Relaxed structures: AlB3N2P2

Hydrostatic pressure was applied to AlB3N2P2. The atoms and the lattice relaxed at each pressure.

AlB3N2P2 (R3m), at 3 GPa, relaxed in PBEsol (VASP):
{"group": "R3m", "cell": {"a": 3.028, "c": 29.591}, "sites": [["Al", "3a", 0, 0, 0.4984], ["B", "3a", 0, 0, 0.0002], ["B", "3a", 0, 0, 0.2449], ["B", "3a", 0, 0, 0.7575], ["N", "3a", 0, 0, 0.5624], ["N", "3a", 0, 0, 0.8107], ["P", "3a", 0, 0, 0.0655], ["P", "3a", 0, 0, 0.3104]]}

AlB3N2P2 (R3m), at 6 GPa, relaxed in PBEsol (VASP):
{"group": "R3m", "cell": {"a": 3.014, "c": 29.463}, "sites": [["Al", "3a", 0, 0, 0.5016], ["B", "3a", 0, 0, 0.2425], ["B", "3a", 0, 0, 0.7552], ["B", "3a", 0, 0, 0.9998], ["N", "3a", 0, 0, 0.1892], ["N", "3a", 0, 0, 0.4375], ["P", "3a", 0, 0, 0.6897], ["P", "3a", 0, 0, 0.9345]]}

AlB3N2P2 (R3m), at 9 GPa, relaxed in PBEsol (VASP):
{"group": "R3m", "cell": {"a": 3.0, "c": 29.342}, "sites": [["Al", "3a", 0, 0, 0.5015], ["B", "3a", 0, 0, 0.2425], ["B", "3a", 0, 0, 0.7553], ["B", "3a", 0, 0, 0.9998], ["N", "3a", 0, 0, 0.1892], ["N", "3a", 0, 0, 0.4374], ["P", "3a", 0, 0, 0.6897], ["P", "3a", 0, 0, 0.9346]]}
